Relaxed structures: YBi2

Shear strain was applied to YBi2 between [001] and [100]. The strain is the decrease of the right angle between them, in hundredths of a radian. Only the atoms relaxed in the strained cells.

YBi2 (Cmce), +1.8% shear strain between [001] and [100], relaxed in PBE (Quantum ESPRESSO):
{"group": "C2/c", "cell": {"a": 6.489, "b": 6.372, "c": 17.879, "beta": 91.03}, "sites": [["Bi", "4e", 0, 0.1285, 0.25], ["Bi", "4e", 0, 0.3712, 0.75], ["Bi", "8f", 0.2457, 0.1026, 0.5703], ["Y", "8f", 0.2462, 0.4002, 0.1066]]}

YBi2 (Cmce), +3.6% shear strain between [001] and [100], relaxed in PBE (Quantum ESPRESSO):
{"group": "C2/c", "cell": {"a": 6.49, "b": 6.372, "c": 17.882, "beta": 92.06}, "sites": [["Bi", "4e", 0, 0.1288, 0.25], ["Bi", "4e", 0, 0.3706, 0.75], ["Bi", "8f", 0.2389, 0.1027, 0.5703], ["Y", "8f", 0.2401, 0.4003, 0.1065]]}

YBi2 (Cmce), +5.4% shear strain between [001] and [100], relaxed in PBE (Quantum ESPRESSO):
{"group": "C2/c", "cell": {"a": 6.491, "b": 6.372, "c": 17.886, "beta": 93.09}, "sites": [["Bi", "4e", 0, 0.1289, 0.25], ["Bi", "4e", 0, 0.3702, 0.75], ["Bi", "8f", 0.2308, 0.1032, 0.5702], ["Y", "8f", 0.233, 0.3997, 0.1064]]}
